Relaxed structures: Cd3ZnTe2Se2

The amount of As in Cd3ZnTe2Se2 was varied, by putting it in place of one Se atom in cells of 32 and 16 atoms. In each cell the atoms and the lattice relaxed.

As substituting for Se in Cd3ZnTe2Se2 (Cmm2), 12.5% As, relaxed in LDA (VASP):
32
Lattice="-8.5959 0 -6.1031 8.5959 0 -6.1033 0 -8.6877 -6.1032" pbc="T T T"
Cd -2.154 -6.526 -15.163
Cd 2.162 -6.518 -15.132
Cd -0.015 -4.332 -12.299
Te -8.581 -6.623 -10.754
Te -0.021 -6.603 -10.757
Te 4.281 -6.433 -10.767
Te 0.015 -2.065 -10.754
Te -4.281 -6.408 -10.748
Cd -2.154 -2.161 -9.06
Cd -2.157 -6.57 -8.974
Cd 2.132 -6.526 -9.04
Cd -6.464 -2.162 -9.04
Cd 2.162 -2.17 -9.029
Cd 6.439 -2.118 -8.974
Se 6.339 -4.359 -7.584
Se -6.351 -4.338 -7.566
Se -2.257 -4.329 -7.584
Se 2.245 -4.35 -7.566
Se -6.525 0 -7.555
Se -2.046 0 -7.571
Se 2.05 0 -7.552
Cd 4.362 0 -6.262
Cd -0.015 -4.356 -6.196
Zn -4.296 -4.348 -6.221
Zn 4.3 -4.34 -6.221
Cd -4.28 0 -6.173
Zn -0.002 0 -6.211
Te 4.281 -2.255 -4.664
Te -0.021 -2.085 -4.654
Te -4.281 -2.28 -4.645
As -2.03 0 -1.459
Zn -0.028 0 -0.159

As substituting for Se in Cd3ZnTe2Se2 (Cmm2), 25% As, relaxed in LDA (VASP):
16
Lattice="-8.6012 0 -0.0204 4.315 -4.3482 6.0868 4.315 4.3482 6.0868" pbc="T T T"
Cd 2.155 -2.175 3.141
Cd 2.155 2.175 3.141
Cd -2.166 -2.127 3.214
Cd -2.166 2.127 3.214
As -2.01 0 4.62
Se 2.08 0 4.617
Cd -4.235 0 5.902
Zn -0.001 0 5.911
Te 4.292 -2.247 7.533
Te 0.043 -2.059 7.518
Te 0.043 2.059 7.518
Te 4.292 2.247 7.533
Se 2.068 0 10.7
Se 6.574 0 10.713
Zn 0.025 0 12.058
Cd 4.313 0 12.087
